Relaxed structures: SmCd

Films of SmCd with (110) faces were cut to different thicknesses. Each has the bulk's composition, and bare surfaces. The in-plane lattice was held at the bulk's, and all atoms relaxed.

SmCd (Pm-3m), spin-polarized, relaxed in PBE (VASP):
{"group": "Pm-3m", "cell": {"a": 3.905}, "sites": [["Cd", "1a", 0, 0, 0], ["Sm", "1b", 0.5, 0.5, 0.5]]}

The (110) surface of SmCd (Pm-3m), 5.5 Å film, spin-polarized, relaxed in PBE (VASP):
4
Lattice="3.9044 0 0 0 5.5217 0 0 0 15.7632" pbc="T T F"
Sm 1.952 0 6.522
Cd 0 2.761 6.606
Cd 0 0 9.158
Sm 1.952 2.761 9.241
